Relaxed structures: Mo2S2SeTe

Biaxial strain was applied to Mo2S2SeTe in the (0001) plane. Positive strain is tensile. The atoms and the rest of the lattice relaxed, so that the only stress is the imposed one.

Mo2S2SeTe (P3m1), relaxed in r2SCAN+D3(BJ) (VASP):
{"group": "P3m1", "cell": {"a": 3.289, "c": 12.875}, "sites": [["Mo", "1a", 0, 0, 0.2662], ["Mo", "1c", "2/3", "1/3", 0.7497], ["S", "1a", 0, 0, 0.8663], ["S", "1c", "2/3", "1/3", 0.3814], ["Se", "1a", 0, 0, 0.6194], ["Te", "1c", "2/3", "1/3", 0.1171]]}

Mo2S2SeTe (P3m1), relaxed in rev-vdW-DF2 (VASP):
{"group": "P3m1", "cell": {"a": 3.29, "c": 12.864}, "sites": [["Mo", "1a", 0, 0, 0.2661], ["Mo", "1c", "2/3", "1/3", 0.7502], ["S", "1a", 0, 0, 0.8679], ["S", "1c", "2/3", "1/3", 0.3824], ["Se", "1a", 0, 0, 0.6182], ["Te", "1c", "2/3", "1/3", 0.1152]]}

Mo2S2SeTe (P3m1), relaxed in r2SCAN+rVV10 (VASP):
{"group": "P3m1", "cell": {"a": 3.296, "c": 12.967}, "sites": [["Mo", "1a", 0, 0, 0.2662], ["Mo", "1c", "2/3", "1/3", 0.7496], ["S", "1a", 0, 0, 0.8655], ["S", "1c", "2/3", "1/3", 0.3807], ["Se", "1a", 0, 0, 0.6201], ["Te", "1c", "2/3", "1/3", 0.1179]]}

Mo2S2SeTe (P3m1), relaxed in LDA (CP2K):
{"group": "P3m1", "cell": {"a": 3.256, "c": 12.597}, "sites": [["Mo", "1a", 0, 0, 0.2671], ["Mo", "1c", "2/3", "1/3", 0.7499], ["S", "1a", 0, 0, 0.8687], ["S", "1c", "2/3", "1/3", 0.3843], ["Se", "1a", 0, 0, 0.6165], ["Te", "1c", "2/3", "1/3", 0.1136]]}

Mo2S2SeTe (P3m1), -1% biaxial strain in the (0001) plane, relaxed in r2SCAN+D3(BJ) (VASP):
{"group": "P3m1", "cell": {"a": 3.256, "c": 12.928}, "sites": [["Mo", "1a", 0, 0, 0.2662], ["Mo", "1c", "2/3", "1/3", 0.7497], ["S", "1a", 0, 0, 0.8666], ["S", "1c", "2/3", "1/3", 0.3818], ["Se", "1a", 0, 0, 0.6191], ["Te", "1c", "2/3", "1/3", 0.1166]]}

Mo2S2SeTe (P3m1), -1% biaxial strain in the (0001) plane, relaxed in rev-vdW-DF2 (VASP):
{"group": "P3m1", "cell": {"a": 3.257, "c": 12.919}, "sites": [["Mo", "1a", 0, 0, 0.266], ["Mo", "1c", "2/3", "1/3", 0.7503], ["S", "1a", 0, 0, 0.8683], ["S", "1c", "2/3", "1/3", 0.3827], ["Se", "1a", 0, 0, 0.618], ["Te", "1c", "2/3", "1/3", 0.1147]]}

Mo2S2SeTe (P3m1), -1% biaxial strain in the (0001) plane, relaxed in r2SCAN+rVV10 (VASP):
{"group": "P3m1", "cell": {"a": 3.263, "c": 13.026}, "sites": [["Mo", "1a", 0, 0, 0.2661], ["Mo", "1c", "2/3", "1/3", 0.7496], ["S", "1a", 0, 0, 0.8658], ["S", "1c", "2/3", "1/3", 0.381], ["Se", "1a", 0, 0, 0.6199], ["Te", "1c", "2/3", "1/3", 0.1175]]}

Mo2S2SeTe (P3m1), -2% biaxial strain in the (0001) plane, relaxed in r2SCAN+D3(BJ) (VASP):
{"group": "P3m1", "cell": {"a": 3.223, "c": 12.984}, "sites": [["Mo", "1a", 0, 0, 0.2661], ["Mo", "1c", "2/3", "1/3", 0.7498], ["S", "1a", 0, 0, 0.867], ["S", "1c", "2/3", "1/3", 0.3821], ["Se", "1a", 0, 0, 0.6189], ["Te", "1c", "2/3", "1/3", 0.116]]}

Mo2S2SeTe (P3m1), -2% biaxial strain in the (0001) plane, relaxed in rev-vdW-DF2 (VASP):
{"group": "P3m1", "cell": {"a": 3.224, "c": 12.98}, "sites": [["Mo", "1a", 0, 0, 0.266], ["Mo", "1c", "2/3", "1/3", 0.7503], ["S", "1a", 0, 0, 0.8686], ["S", "1c", "2/3", "1/3", 0.383], ["Se", "1a", 0, 0, 0.6178], ["Te", "1c", "2/3", "1/3", 0.1142]]}

Mo2S2SeTe (P3m1), -2% biaxial strain in the (0001) plane, relaxed in r2SCAN+rVV10 (VASP):
{"group": "P3m1", "cell": {"a": 3.23, "c": 13.086}, "sites": [["Mo", "1a", 0, 0, 0.2661], ["Mo", "1c", "2/3", "1/3", 0.7497], ["S", "1a", 0, 0, 0.8661], ["S", "1c", "2/3", "1/3", 0.3813], ["Se", "1a", 0, 0, 0.6197], ["Te", "1c", "2/3", "1/3", 0.117]]}

Mo2S2SeTe (P3m1), -3% biaxial strain in the (0001) plane, relaxed in r2SCAN+D3(BJ) (VASP):
{"group": "P3m1", "cell": {"a": 3.19, "c": 13.041}, "sites": [["Mo", "1a", 0, 0, 0.2662], ["Mo", "1c", "2/3", "1/3", 0.7498], ["S", "1a", 0, 0, 0.8673], ["S", "1c", "2/3", "1/3", 0.3825], ["Se", "1a", 0, 0, 0.6186], ["Te", "1c", "2/3", "1/3", 0.1156]]}

Mo2S2SeTe (P3m1), -3% biaxial strain in the (0001) plane, relaxed in rev-vdW-DF2 (VASP):
{"group": "P3m1", "cell": {"a": 3.192, "c": 13.045}, "sites": [["Mo", "1a", 0, 0, 0.266], ["Mo", "1c", "2/3", "1/3", 0.7503], ["S", "1a", 0, 0, 0.8689], ["S", "1c", "2/3", "1/3", 0.3834], ["Se", "1a", 0, 0, 0.6175], ["Te", "1c", "2/3", "1/3", 0.1138]]}

Mo2S2SeTe (P3m1), -3% biaxial strain in the (0001) plane, relaxed in r2SCAN+rVV10 (VASP):
{"group": "P3m1", "cell": {"a": 3.197, "c": 13.148}, "sites": [["Mo", "1a", 0, 0, 0.2661], ["Mo", "1c", "2/3", "1/3", 0.7498], ["S", "1a", 0, 0, 0.8665], ["S", "1c", "2/3", "1/3", 0.3816], ["Se", "1a", 0, 0, 0.6195], ["Te", "1c", "2/3", "1/3", 0.1166]]}

Mo2S2SeTe (P3m1), -3% biaxial strain in the (0001) plane, relaxed in LDA (CP2K):
{"group": "P3m1", "cell": {"a": 3.158, "c": 12.782}, "sites": [["Mo", "1a", 0, 0, 0.2671], ["Mo", "1c", "2/3", "1/3", 0.75], ["S", "1a", 0, 0, 0.8697], ["S", "1c", "2/3", "1/3", 0.3853], ["Se", "1a", 0, 0, 0.6157], ["Te", "1c", "2/3", "1/3", 0.1122]]}

Mo2S2SeTe (P3m1), -3% biaxial strain in the (0001) plane, other dimensions held, relaxed in r2SCAN+D3(BJ) (VASP):
{"group": "P3m1", "cell": {"a": 3.19, "c": 12.873}, "sites": [["Mo", "1a", 0, 0, 0.2665], ["Mo", "1c", "2/3", "1/3", 0.7497], ["S", "1a", 0, 0, 0.8686], ["S", "1c", "2/3", "1/3", 0.3841], ["Se", "1a", 0, 0, 0.617], ["Te", "1c", "2/3", "1/3", 0.1141]]}

Mo2S2SeTe (P3m1), -3% biaxial strain in the (0001) plane, other dimensions held, relaxed in rev-vdW-DF2 (VASP):
{"group": "P3m1", "cell": {"a": 3.192, "c": 12.862}, "sites": [["Mo", "1a", 0, 0, 0.2662], ["Mo", "1c", "2/3", "1/3", 0.7504], ["S", "1a", 0, 0, 0.8705], ["S", "1c", "2/3", "1/3", 0.385], ["Se", "1a", 0, 0, 0.6159], ["Te", "1c", "2/3", "1/3", 0.112]]}

Mo2S2SeTe (P3m1), -3% biaxial strain in the (0001) plane, other dimensions held, relaxed in r2SCAN+rVV10 (VASP):
{"group": "P3m1", "cell": {"a": 3.197, "c": 12.965}, "sites": [["Mo", "1a", 0, 0, 0.2663], ["Mo", "1c", "2/3", "1/3", 0.7498], ["S", "1a", 0, 0, 0.868], ["S", "1c", "2/3", "1/3", 0.3832], ["Se", "1a", 0, 0, 0.6178], ["Te", "1c", "2/3", "1/3", 0.1148]]}
